Relaxed structures: TlNiGaF6

Films of TlNiGaF6 with (11-20) faces were cut to different thicknesses. Each has the bulk's composition, and bare surfaces. The in-plane lattice was held at the bulk's, and all atoms relaxed.

TlNiGaF6 (P312), spin-polarized, relaxed in PBEsol:
{"group": "P312", "cell": {"a": 5.218, "c": 6.042}, "sites": [["F", "6l", 0.3821, 0.013, 0.677], ["Ga", "1f", "2/3", "1/3", 0.5], ["Ni", "1d", "1/3", "2/3", 0.5], ["Tl", "1a", 0, 0, 0]]}

The (11-20) surface of TlNiGaF6 (P312), 5.2 Å film, spin-polarized, relaxed in HSE06:
18
Lattice="6.1819 0 0 0 9.1135 0 0 0 17.6706" pbc="T T F"
Tl 0.484 4.576 6.558
F 5.063 6.672 6.969
F 5.178 2.741 7.163
F 2.899 8.961 7.418
Ni 3.993 1.477 7.83
F 2.361 2.737 7.824
F 2.578 6.325 7.927
Ga 3.979 7.596 8.024
F 5.189 9.038 8.325
F 0.993 4.481 9.345
Ga 2.203 3.04 9.646
F 3.604 1.769 9.743
Ni 2.189 6.034 9.841
F 3.821 7.294 9.847
F 3.283 4.405 10.252
F 1.004 7.298 10.507
F 1.118 2.116 10.701
Tl 5.698 0.019 11.113

The (11-20) surface of TlNiGaF6 (P312), 5.2 Å film, spin-polarized, relaxed in PBEsol:
18
Lattice="6.0421 0 0 0 9.0373 0 0 0 17.6706" pbc="T T F"
Tl 0.523 4.554 6.603
F 5.087 6.665 6.989
F 5.114 2.719 7.267
F 2.835 8.875 7.479
F 2.312 2.723 7.784
Ni 3.922 1.463 7.876
F 2.62 6.179 7.909
Ga 3.958 7.529 8.061
F 5.152 8.997 8.388
F 0.891 4.479 9.282
Ga 2.084 3.011 9.609
F 3.422 1.66 9.761
Ni 2.12 5.982 9.794
F 3.73 7.241 9.887
F 3.207 4.357 10.191
F 0.928 7.238 10.404
F 0.955 2.147 10.682
Tl 5.519 0.035 11.068

The (11-20) surface of TlNiGaF6 (P312), 5.2 Å film, spin-polarized, relaxed in r2SCAN:
18
Lattice="6.0939 0 0 0 9.0243 0 0 0 17.6706" pbc="T T F"
Tl 0.547 4.536 6.518
F 5.214 6.622 7.152
F 5.274 2.725 7.394
F 2.974 8.86 7.441
F 2.409 2.731 7.745
Ni 4.021 1.47 7.919
F 2.674 6.205 7.891
Ga 4.029 7.511 8.125
F 5.198 8.973 8.51
F 0.896 4.461 9.161
Ga 2.065 2.999 9.546
F 3.42 1.693 9.78
Ni 2.073 5.982 9.751
F 3.685 7.243 9.926
F 3.12 4.348 10.229
F 0.819 7.237 10.276
F 0.88 2.11 10.519
Tl 5.547 0.024 11.152

The (11-20) surface of TlNiGaF6 (P312), 7.8 Å film, spin-polarized, relaxed in HSE06:
27
Lattice="6.1819 0 0 0 9.1135 0 0 0 20.2794" pbc="T T F"
F 3.637 6.469 6.325
F 4.074 2.805 6.495
F 4.242 9.028 6.948
Tl 5.576 4.603 6.985
Ni 3.222 1.516 7.541
Ga 3.192 7.617 7.601
F 1.993 9.02 7.894
F 2.028 6.408 8.464
F 2.065 2.811 8.554
F 4.229 7.381 9.131
F 4.173 1.697 9.272
F 4.126 4.457 9.437
Tl 0 0.033 10.14
Ga 3.091 3.018 10.14
Ni 3.091 6.025 10.14
F 2.056 4.457 10.842
F 2.009 1.697 11.007
F 1.953 7.381 11.148
F 4.117 2.811 11.725
F 4.154 6.408 11.815
F 4.189 9.02 12.385
Ni 2.96 1.516 12.739
Ga 2.99 7.617 12.678
Tl 0.606 4.603 13.294
F 1.939 9.028 13.331
F 2.108 2.805 13.785
F 2.545 6.469 13.955

The (11-20) surface of TlNiGaF6 (P312), 7.8 Å film, spin-polarized, relaxed in PBEsol:
27
Lattice="6.0421 0 0 0 9.0373 0 0 0 20.2794" pbc="T T F"
F 3.616 6.375 6.373
F 3.931 2.8 6.541
F 4.117 8.973 6.911
Tl 5.456 4.553 7.094
Ni 3.102 1.497 7.564
Ga 3.118 7.547 7.622
F 1.903 8.94 7.973
F 1.954 6.317 8.476
F 1.962 2.798 8.572
F 4.162 7.341 9.162
F 4.094 1.673 9.251
F 4.064 4.445 9.432
Tl 0 0.048 10.14
Ga 3.021 3.003 10.14
Ni 3.021 5.991 10.14
F 1.978 4.445 10.847
F 1.948 1.673 11.028
F 1.88 7.341 11.117
F 4.08 2.798 11.707
F 4.088 6.317 11.803
F 4.139 8.94 12.306
Ni 2.941 1.497 12.715
Ga 2.924 7.547 12.657
Tl 0.586 4.553 13.186
F 1.925 8.973 13.369
F 2.111 2.8 13.738
F 2.426 6.375 13.906

The (11-20) surface of TlNiGaF6 (P312), 7.8 Å film, spin-polarized, relaxed in r2SCAN:
27
Lattice="6.0939 0 0 0 9.0243 0 0 0 20.2794" pbc="T T F"
F 3.619 6.355 6.388
F 3.999 2.817 6.565
F 4.152 8.946 6.927
Tl 5.536 4.568 7.112
Ni 3.132 1.504 7.554
Ga 3.134 7.536 7.621
F 1.928 8.931 7.947
F 1.966 6.329 8.485
F 1.985 2.794 8.58
F 4.178 7.326 9.148
F 4.111 1.66 9.263
F 4.082 4.418 9.426
Tl 0 0.038 10.14
Ga 3.047 2.983 10.14
Ni 3.047 5.972 10.14
F 2.012 4.418 10.853
F 1.983 1.66 11.017
F 1.916 7.326 11.131
F 4.109 2.794 11.699
F 4.128 6.329 11.795
F 4.166 8.931 12.332
Ni 2.962 1.504 12.725
Ga 2.96 7.536 12.659
Tl 0.558 4.568 13.167
F 1.942 8.946 13.352
F 2.094 2.817 13.714
F 2.475 6.355 13.891

The (11-20) surface of TlNiGaF6 (P312), 10.4 Å film, spin-polarized, relaxed in HSE06:
36
Lattice="6.1819 0 0 0 9.1135 0 0 0 22.8883" pbc="T T F"
F 3.636 6.461 6.349
F 4.09 2.81 6.49
Tl 5.584 4.608 7.008
F 4.296 9.021 6.991
Ni 3.238 1.513 7.522
Ga 3.215 7.62 7.622
F 2.008 9.03 7.841
F 2.01 2.775 8.515
F 2.002 6.469 8.498
F 4.249 7.354 9.145
F 4.143 1.723 9.272
F 4.054 4.473 9.406
Ga 3.015 3.028 10.099
Tl 0.066 9.112 10.063
Ni 3.052 6.05 10.168
F 1.961 4.463 10.765
F 2.016 1.704 11.046
F 2.096 7.477 11.209
F 4.086 2.92 11.679
F 4.166 6.261 11.842
F 4.221 9.02 12.124
Ni 3.129 1.493 12.721
Tl 6.116 4.555 12.826
Ga 3.167 7.585 12.79
F 2.128 9.03 13.482
F 2.039 6.28 13.616
F 1.933 2.798 13.743
F 4.18 1.912 14.39
F 4.172 7.332 14.373
F 4.173 4.473 15.047
Ga 2.967 3.064 15.266
Ni 2.944 6.07 15.366
Tl 0.598 0.051 15.881
F 1.886 4.464 15.897
F 2.092 7.367 16.398
F 2.546 1.904 16.539

The (11-20) surface of TlNiGaF6 (P312), 10.4 Å film, spin-polarized, relaxed in PBEsol:
36
Lattice="6.0421 0 0 0 9.0373 0 0 0 22.8883" pbc="T T F"
F 3.587 6.364 6.4
F 3.976 2.797 6.561
F 4.177 8.959 6.974
Tl 5.463 4.572 7.133
Ni 3.124 1.492 7.559
Ga 3.128 7.548 7.649
F 1.907 8.952 7.913
F 1.905 2.764 8.532
F 1.912 6.381 8.524
F 4.169 7.312 9.185
F 4.049 1.686 9.28
F 3.981 4.452 9.41
Tl 0.067 0.001 10.067
Ga 2.927 3.009 10.11
Ni 2.978 6.009 10.175
F 1.878 4.453 10.788
F 1.93 1.682 11.07
F 2.019 7.423 11.204
F 4.023 2.905 11.685
F 4.112 6.2 11.818
F 4.164 8.971 12.1
Ni 3.064 1.49 12.713
Tl 5.975 4.52 12.821
Ga 3.115 7.528 12.778
F 2.061 8.971 13.478
F 1.993 6.205 13.608
F 1.873 2.793 13.704
F 4.13 1.862 14.364
F 4.137 7.282 14.356
F 4.135 4.434 14.975
Ga 2.914 3.03 15.239
Ni 2.919 6.01 15.329
Tl 0.579 0.053 15.755
F 1.866 4.44 15.915
F 2.067 7.316 16.327
F 2.455 1.845 16.488

The (11-20) surface of TlNiGaF6 (P312), 10.4 Å film, spin-polarized, relaxed in r2SCAN:
36
Lattice="6.0939 0 0 0 9.0243 0 0 0 22.8883" pbc="T T F"
F 3.599 6.348 6.42
F 4.044 2.819 6.589
F 4.226 8.933 7.008
Tl 5.547 4.589 7.165
Ni 3.16 1.501 7.551
Ga 3.151 7.539 7.653
F 1.937 8.945 7.872
F 1.923 2.753 8.542
F 1.923 6.402 8.533
F 4.185 7.291 9.18
F 4.061 1.676 9.298
F 3.986 4.43 9.401
Tl 0.066 9.02 10.042
Ga 2.945 2.996 10.112
Ni 2.992 5.993 10.181
F 1.897 4.426 10.792
F 1.958 1.673 11.066
F 2.052 7.423 11.214
F 4.041 2.911 11.674
F 4.136 6.185 11.822
F 4.197 8.938 12.096
Ni 3.102 1.48 12.707
Tl 6.028 4.508 12.846
Ga 3.149 7.508 12.776
F 2.108 8.942 13.487
F 2.033 6.188 13.591
F 1.909 2.779 13.708
F 4.171 7.265 14.346
F 4.171 1.889 14.355
F 4.157 4.433 15.016
Ga 2.943 3.027 15.235
Ni 2.934 6.013 15.338
Tl 0.547 0.076 15.723
F 1.868 4.421 15.881
F 2.05 7.331 16.3
F 2.495 1.835 16.468
